Computed properties of Pd3Cu4 (Immm)

Pd3Cu4 was derived from Pd3Au4 (Immm) by replacing Au by Cu.

Method
PBEsol: plane-wave DFT (VASP), gave the structure

Computing times, on virtual CPUs of a shared AMD EPYC server
Method | k-points | One run
PBEsol (VASP) | 13×13×13 | 3.5 min on 6 CPUs
One run is the wall time to compute the 7-atom cell from scratch, at fixed geometry with those k-points, plus any analysis of its bands, orbitals and charges, which differs between methods.

The density of states is a broadened average over interpolated bands, and can be 20% or more from the value at the Fermi level itself.

Structure
The crystal is orthorhombic (Immm). Its primitive cell in fractional coordinates:
a, b, c = 2.743, 3.459, 9.701 Å; α, β, γ = 100.27°, 98.13°, 90°
Pd 0 0 0
Pd 0.8544 0.8544 0.7087
Pd 0.1456 0.1456 0.2913
Cu 0.7168 0.7168 0.4336
Cu 0.2832 0.2832 0.5664
Cu 0.5725 0.5725 0.1451
Cu 0.4275 0.4275 0.8549

Properties
Property | PBEsol
Formation energy (eV/atom) | −0.103
Volume per atom (Å³) | 12.81
Density of states at E_F (states/eV per atom) | 0.43

It has no band gap in PBEsol, and the states at the Fermi level are mainly Pd d and Cu d. The machine-learned potential MACE-MPA-0 has no result, as it relaxes the crystal to another structure.

Experiment
A sample of this composition has been made, with a cell that fits Pm-3m (Kareva, 2016).